Orthorhombic GaAlNSb from first principles

GaAlNSb was built from GaAlAsSb (Pmm2; itself made from GaAs by substitution) by replacing As by P, then rearranging the Al and Ga atoms into a pattern of space group P2221, then replacing P by N.

Our DFT code relaxed the cell in PBEsol, with our DFT code's soft PAW datasets, plane waves to 420 eV, Gaussian smearing of 0.1 eV. A copy was also relaxed with the machine-learned potential MACE-MPA-0 and optB86b-vdW (VASP).

Computing times, on virtual CPUs of a shared Intel Xeon (Granite Rapids) server
Method | k-points | One run
PBEsol (our DFT code) | 6×6×6 | 89 s on 1 CPU
optB86b-vdW (VASP) | 6×6×6 | not given
r2SCAN (our DFT code) | 6×6×6 | 66 s on 1 CPU
HSE03 (our DFT code) | 4×4×4 | 3.8 min on 2 CPUs
MACE-MPA-0 | n/a | under 1 s on 1 CPU
One run is the wall time to compute the 8-atom cell from scratch, at fixed geometry with those k-points, plus any analysis of its bands, orbitals and charges, which differs between methods.

The cell's proportions changed by 25% as it relaxed. A machine-learned potential finds that this structure, once disturbed, distorts and gains at least 101 meV per atom. The density of states is a broadened average over interpolated bands, and can be 20% or more from the value at the Fermi level itself.

Orthorhombic, P2221 (No. 17), with a = 4.863 Å, b = 6.127 Å, c = 4.903 Å
Al 2c (0, 0.145, 1/4)
Ga 2d (1/2, 0.154, 3/4)
N 2a (0.236, 0, 0)
Sb 2b (0.754, 1/2, 0)

At 0 K, PBEsol finds it unstable, with imaginary vibration at the zone centre (down to 126i cm⁻¹).

Method | Formation energy (eV/atom) | Volume per atom (Å³) | Density of states within 0.4 eV of E_F (states/eV per atom)
PBEsol | −0.114 | 18.26 | 0.39
MACE-MPA-0 | −0.257 | 18.46 | n/a
optB86b-vdW | −0.154 | 18.70 | 0.40

It has no band gap in PBEsol.